Relaxed structures: Ge2Ga2Te5

In Ge2Ga2Te5, every Te atom was replaced by S or Se. Each began in the structure of Ge2Ga2Te5, and the atoms and the lattice relaxed within its symmetry.

Ge2Ga2Te5 (P-3m1), unstable to distortion according to a learned potential, relaxed in rev-vdW-DF2 (Quantum ESPRESSO):
{"group": "P-3m1", "cell": {"a": 4.119, "c": 16.548}, "sites": [["Ga", "2c", 0, 0, 0.327], ["Ge", "2d", "1/3", "2/3", 0.8921], ["Te", "1a", 0, 0, 0], ["Te", "2d", "1/3", "2/3", 0.2078], ["Te", "2d", "1/3", "2/3", 0.5898]]}

Ge2Ga2Se5 (P-3m1), unstable to distortion according to a learned potential, relaxed in rev-vdW-DF2 (Quantum ESPRESSO):
{"group": "P-3m1", "cell": {"a": 3.832, "c": 15.662}, "sites": [["Ga", "2c", 0, 0, 0.3272], ["Ge", "2d", "1/3", "2/3", 0.8918], ["Se", "1a", 0, 0, 0], ["Se", "2d", "1/3", "2/3", 0.2118], ["Se", "2d", "1/3", "2/3", 0.5951]]}
